Sc2ZnCd (Fm-3m)

This crystal was modelled from ScZn (Pm-3m) by replacing 50% of the Zn by Cd in an ordered pattern.

Method
Structure relaxed by PBEsol in the program VASP. Relaxed separately: the machine-learned potential PET-OMAD-S.

Computing times, on virtual CPUs of a shared Intel Xeon server
Method | k-points | One run
PBEsol (VASP) | 11×11×11 | not given
r2SCAN (GPAW) | 11×11×11 | 10 min on 2 CPUs
PET-OMAD-S | n/a | under 1 s on 1 CPU
One run is the wall time to compute the 4-atom cell from scratch, at fixed geometry with those k-points, plus any analysis of its bands, orbitals and charges, which differs between methods.

The thermal expansion is from quasi-harmonic theory to first order, for the perfect crystal. Against 85 measured crystals, PBEsol's mean coefficient was typically 8% off in insulators and 12% in metals, mostly too low, and one time in ten a quarter off or more. The phonons were computed in supercells, with k-meshes of their own and a smearing of 0.3 eV. The learned potential's expansion is only a rough guide: typically 10% off PBEsol's, and at times a third or more. A metal's electrons add a small part, which the learned potential leaves out. The heat capacity is that of harmonic phonons and any free electrons at the static lattice, with the work of expansion. Against 97 measured crystals, PBEsol's heat capacity was typically 1.5% off, and one time in ten 5% or more.

Structure
The crystal is cubic, Fm-3m (No. 225), with a = 6.803 Å. Its sites are Sc 8c (1/4, 1/4, 1/4); Cd 4b (0, 0, 1/2); Zn 4a (0, 0, 0).

Properties
Property | Method and value
Formation energy (eV/atom) | PBEsol gives −0.331, PET-OMAD-S gives −0.343
Volume per atom (Å³) | PBEsol gives 19.67, PET-OMAD-S gives 19.67
Mean linear thermal expansion coefficient at 300 K (10⁻⁶/K) | PBEsol gives 12.2, PET-OMAD-S gives 13.7
Heat capacity at constant pressure at 300 K (J/(K·mol of atoms)) | PBEsol gives 24.9, PET-OMAD-S gives 24.4

It has no band gap in PBEsol, and the states at the Fermi level are mainly Sc d.

Stability
At 0 K, PBEsol finds no imaginary vibration at the zone centre. Its PBEsol energy of mixing from ScZn and ScCd in the Pm-3m structure is +25 meV/atom.